Relaxed structures: CaS

Biaxial strain was applied to CaS in the (111) plane. Positive strain is tensile. The atoms and the rest of the lattice relaxed, so that the only stress is the imposed one.

CaS (Fm-3m), relaxed in LDA (VASP):
{"group": "Fm-3m", "cell": {"a": 5.565}, "sites": [["Ca", "4a", 0, 0, 0], ["S", "4b", 0, 0, 0.5]]}

CaS (Fm-3m), -1.6% biaxial strain in the (111) plane, relaxed in PBEsol (Quantum ESPRESSO):
{"group": "R-3m", "cell": {"a": 3.918, "c": 9.868}, "sites": [["Ca", "3a", 0, 0, 0], ["S", "3b", 0, 0, 0.5]]}

CaS (Fm-3m), -1.6% biaxial strain in the (111) plane, relaxed in LDA (VASP):
{"group": "R-3m", "cell": {"a": 3.872, "c": 9.758}, "sites": [["Ca", "3a", 0, 0, 0], ["S", "3b", 0, 0, 0.5]]}

CaS (Fm-3m), -0.8% biaxial strain in the (111) plane, relaxed in PBEsol (Quantum ESPRESSO):
{"group": "R-3m", "cell": {"a": 3.95, "c": 9.811}, "sites": [["Ca", "3a", 0, 0, 0], ["S", "3b", 0, 0, 0.5]]}

CaS (Fm-3m), -0.8% biaxial strain in the (111) plane, relaxed in LDA (VASP):
{"group": "R-3m", "cell": {"a": 3.904, "c": 9.698}, "sites": [["Ca", "3a", 0, 0, 0], ["S", "3b", 0, 0, 0.5]]}

CaS (Fm-3m), +0.8% biaxial strain in the (111) plane, relaxed in PBEsol (Quantum ESPRESSO):
{"group": "R-3m", "cell": {"a": 4.014, "c": 9.697}, "sites": [["Ca", "3a", 0, 0, 0], ["S", "3b", 0, 0, 0.5]]}

CaS (Fm-3m), +0.8% biaxial strain in the (111) plane, relaxed in LDA (VASP):
{"group": "R-3m", "cell": {"a": 3.967, "c": 9.579}, "sites": [["Ca", "3a", 0, 0, 0], ["S", "3b", 0, 0, 0.5]]}

CaS (Fm-3m), +1.6% biaxial strain in the (111) plane, relaxed in PBEsol (Quantum ESPRESSO):
{"group": "R-3m", "cell": {"a": 4.046, "c": 9.639}, "sites": [["Ca", "3a", 0, 0, 0], ["S", "3b", 0, 0, 0.5]]}

CaS (Fm-3m), +1.6% biaxial strain in the (111) plane, relaxed in LDA (VASP):
{"group": "R-3m", "cell": {"a": 3.998, "c": 9.519}, "sites": [["Ca", "3a", 0, 0, 0], ["S", "3b", 0, 0, 0.5]]}

CaS (Fm-3m), +1.6% biaxial strain in the (111) plane, other dimensions held, relaxed in PBEsol (Quantum ESPRESSO):
{"group": "R-3m", "cell": {"a": 4.046, "c": 9.754}, "sites": [["Ca", "3a", 0, 0, 0], ["S", "3b", 0, 0, 0.5]]}

CaS (Fm-3m), +1.6% biaxial strain in the (111) plane, other dimensions held, relaxed in LDA (VASP):
{"group": "R-3m", "cell": {"a": 3.998, "c": 9.64}, "sites": [["Ca", "3a", 0, 0, 0], ["S", "3b", 0, 0, 0.5]]}
